Hexagonal Zr5Zn from first principles

The starting structure is a calculated one from the Open Quantum Materials Database.

Method
The geometry is from PBEsol (420 eV cutoff) under symmetry constraints. Values from the machine-learned potential PET-OMat-S follow a separate relaxation.

Computing times, on virtual CPUs of a shared AMD EPYC server
Method | k-points | One run
PBEsol | 8×8×7 | 29 s on 1 CPU
r2SCAN | 8×8×7 | 28 s on 1 CPU
HSE06 | 7×7×6 | 54 s on 4 CPUs
HISS | 7×7×6 | 52 s on 4 CPUs
PET-OMat-S | n/a | under 1 s on 1 CPU
One run is the wall time to compute the 6-atom cell from scratch, at fixed geometry with those k-points, plus any analysis of its bands, orbitals and charges, which differs between methods.

The plasma energy is the unscreened one, from the bands' slopes on the Fermi surface, which was sampled on a fine grid of its own, and not on the k-mesh. It is not the plasmon's energy, which is shifted by transitions between bands. Among metals that have been measured, Drude fits to optical data mostly come within 10% of such values for simple and noble metals. They are up to about 40% lower for transition metals and their compounds, and lower still for strongly correlated ones. The mean over directions is a root mean square. The product ρλ of resistivity and mean free path follows from the Fermi surface alone, which was sampled on a fine grid of its own, and not on the k-mesh. It assumes one mean free path λ for all electrons, and gives neither ρ nor λ by itself. The smaller it is, the less resistivity a thin film's or wire's surfaces add. As a guide to real films it is rough: among metals that have been measured, fits to resistivity against thickness match it for some, and are larger for most, at times tenfold. The mean over directions is a harmonic one.

Structure
The crystal is hexagonal, P-62m (No. 189), with a = 5.352 Å, c = 5.065 Å. Its sites are Zn 1a (0, 0, 0); Zr 2c (1/3, 2/3, 0), 3g (0, 0.3184, 1/2).

Properties
Property | PBEsol | PET-OMat-S
Formation energy (eV/atom) | −0.029 | −0.019
Volume per atom (Å³) | 20.94 | 21.92
Drude plasma energy (mean over directions), in eV | 1.58 | n/a
Resistivity times mean free path, ρλ (mean over directions), in 10⁻¹⁶ Ω m² | 39.7 | n/a

It has no band gap in PBEsol, and the states at the Fermi level are mainly Zr d. It has none in HSE06 or HISS either.

Stability
At 0 K, PBEsol finds an imaginary vibration in a supercell of 48 atoms, which may only come from too few k-points.